Orthorhombic MnFeCoGa from first principles

MnFeCoGa was built from Mn2CoGa (F-43m) by making a 2 + 2 superlattice of Mn and Fe (001) planes. The last r2SCAN run on this cell left a force of 0.22 eV/Å and a stress of 1.7 GPa, so it isn't at rest in the electronic state that this run found.

We optimised the atoms and lattice with plane-wave r2SCAN in VASP, keeping the symmetry. For comparison we relaxed it with the machine-learned potential PET-OMat-S.

Computing times, on virtual CPUs of a shared Intel Xeon server
Method | k-points | One run
r2SCAN (VASP) | 10×10×7 | not given
PET-OMat-S | n/a | under 1 s on 1 CPU
PBEsol+DMFT (w2dynamics) | 8×8×6 | 15 min on 16 CPUs
One run is the wall time to compute the 8-atom cell from scratch, at fixed geometry with those k-points, plus any analysis of its bands, orbitals and charges, which differs between methods. DMFT's k-points and times are for primitive cells, which can have fewer atoms, and one run covers its bands and all the iterations of its loop.

r2SCAN tends to overstate a metal's moments. The formation energy's elemental references include antiferromagnetic fcc Mn. Optical values are for the mean permittivity over polarisations, from direct transitions, broadened by 0.1 eV or more, and lack excitons, local fields and phonons. They have a k-mesh of their own (14×14×10), which can leave them a few per cent off. Free electrons have Gaussian fillings of 0.2 eV here, and an assumed damping of 0.1 eV. In tests on known metals, the reflectance of orange or red light was typically 5 points off, but up to 30 in coloured ones such as copper and gold. In tests on known crystals, the index and extinction at 193 nm were typically 0.1 off, and at times 0.6. The density of states is a broadened average over interpolated bands, and can be 20% or more from the value at the Fermi level itself. The spins were started parallel, and another order may lie lower. A review of the runs doubts the refractive index at 589 nm, reflectance at 589 nm, extinction coefficient at 193 nm, volume per atom and formation energy from r2SCAN (VASP), as the cell may not be fully relaxed.

data_MnFeCoGa
_symmetry_space_group_name_H-M 'Pmm2'
_symmetry_Int_Tables_number 25
_cell_length_a 4.047
_cell_length_b 4.082
_cell_length_c 5.967
_cell_angle_alpha 90
_cell_angle_beta 90
_cell_angle_gamma 90
loop_
_atom_site_label
_atom_site_fract_x
_atom_site_fract_y
_atom_site_fract_z
Fe1 0 0 0.9952
Mn1 0.5 0.5 0.5053
Fe2 0 0.5 0.7669
Mn2 0.5 0 0.2366
Co1 0.5 0.5 0.9909
Co2 0 0 0.5056
Ga1 0.5 0 0.7566
Ga2 0 0.5 0.243

At 0 K, PET-OMat-S finds no imaginary vibration in a supercell of 64 atoms.

Property | r2SCAN | PET-OMat-S
Formation energy (eV/atom) | −0.133 | −0.126
Spin moment per atom (μB) | 1.82 | n/a
Volume per atom (Å³) | 12.32 | 11.89
Reflectance at 589 nm (%) | 49.2 | n/a
Refractive index at 589 nm | 2.88 | n/a
Extinction coefficient at 193 nm | 1.85 | n/a
Bulk modulus (GPa) | n/a | 145
Density of states within 0.4 eV of E_F (states/eV per atom) | 0.67 | n/a

It has no band gap in r2SCAN, and the states at the Fermi level are mainly Fe d and Co d. Dynamical mean-field theory (PBEsol+DMFT in w2dynamics; U = 7.3 eV and J = 0.88 eV on Co d; U = 6.6 eV and J = 0.82 eV on Fe d; U = 6 eV and J = 0.76 eV on Mn d) describes the paramagnet at 600 K. Such results depend on U and J. The paramagnet is a bad metal, in which d electrons of Mn and Fe scatter too strongly to form quasiparticles, so it has no mass enhancement. It has unscreened d moments of up to 3.3 μB.

A sample of this composition has been made, with a cell that fits F-43m (Alijani Zamani, 2011).